Relaxed structures: BaZrO3

In BaZrO3, one Zr atom in 8 was replaced by Co or Pd. All runs used one cell of 40 atoms, in which the atoms and the lattice relaxed.

Co substituting for Zr in BaZrO3 (Pm-3m), 1 in 8, spin-polarized, relaxed in HSE06:
{"group": "Pm-3m", "cell": {"a": 8.327}, "sites": [["Ba", "8g", 0.2462, 0.2462, 0.2462], ["Co", "1a", 0, 0, 0], ["O", "6e", 0, 0, 0.2413], ["O", "6f", 0.2491, 0.5, 0.5], ["O", "12h", 0, 0.2487, 0.5], ["Zr", "1b", 0.5, 0.5, 0.5], ["Zr", "3c", 0, 0.5, 0.5], ["Zr", "3d", 0, 0, 0.5]]}

Co substituting for Zr in BaZrO3 (Pm-3m), 1 in 8, spin-polarized, relaxed in PBEsol (doubtful):
{"group": "Pm-3m", "cell": {"a": 8.28}, "sites": [["Ba", "8g", 0.2454, 0.2454, 0.2454], ["Co", "1a", 0, 0, 0], ["O", "6e", 0, 0, 0.2372], ["O", "6f", 0.249, 0.5, 0.5], ["O", "12h", 0, 0.2485, 0.5], ["Zr", "1b", 0.5, 0.5, 0.5], ["Zr", "3c", 0, 0.5, 0.5], ["Zr", "3d", 0, 0, 0.5]]}

Co substituting for Zr in BaZrO3 (Pm-3m), 1 in 8, spin-polarized, relaxed in r2SCAN:
{"group": "Pm-3m", "cell": {"a": 8.356}, "sites": [["Ba", "8g", 0.2462, 0.2462, 0.2462], ["Co", "1a", 0, 0, 0], ["O", "6e", 0, 0, 0.2422], ["O", "6f", 0.2491, 0.5, 0.5], ["O", "12h", 0, 0.2489, 0.5], ["Zr", "1b", 0.5, 0.5, 0.5], ["Zr", "3c", 0, 0.5, 0.5], ["Zr", "3d", 0, 0, 0.5]]}

Pd substituting for Zr in BaZrO3 (Pm-3m), 1 in 8, relaxed in HSE06:
{"group": "Pm-3m", "cell": {"a": 8.331}, "sites": [["Ba", "8g", 0.247, 0.247, 0.247], ["O", "6e", 0, 0, 0.2441], ["O", "6f", 0.2492, 0.5, 0.5], ["O", "12h", 0, 0.2489, 0.5], ["Pd", "1a", 0, 0, 0], ["Zr", "1b", 0.5, 0.5, 0.5], ["Zr", "3c", 0, 0.5, 0.5], ["Zr", "3d", 0, 0, 0.5]]}

Pd substituting for Zr in BaZrO3 (Pm-3m), 1 in 8, relaxed in PBEsol:
{"group": "Pm-3m", "cell": {"a": 8.31}, "sites": [["Ba", "8g", 0.2473, 0.2473, 0.2473], ["O", "6e", 0, 0, 0.2449], ["O", "6f", 0.2494, 0.5, 0.5], ["O", "12h", 0, 0.2492, 0.5], ["Pd", "1a", 0, 0, 0], ["Zr", "1b", 0.5, 0.5, 0.5], ["Zr", "3c", 0, 0.5, 0.5], ["Zr", "3d", 0, 0, 0.5]]}

Pd substituting for Zr in BaZrO3 (Pm-3m), 1 in 8, relaxed in r2SCAN:
{"group": "Pm-3m", "cell": {"a": 8.361}, "sites": [["Ba", "8g", 0.2472, 0.2472, 0.2472], ["O", "6e", 0, 0, 0.245], ["O", "6f", 0.2493, 0.5, 0.5], ["O", "12h", 0, 0.2491, 0.5], ["Pd", "1a", 0, 0, 0], ["Zr", "1b", 0.5, 0.5, 0.5], ["Zr", "3c", 0, 0.5, 0.5], ["Zr", "3d", 0, 0, 0.5]]}
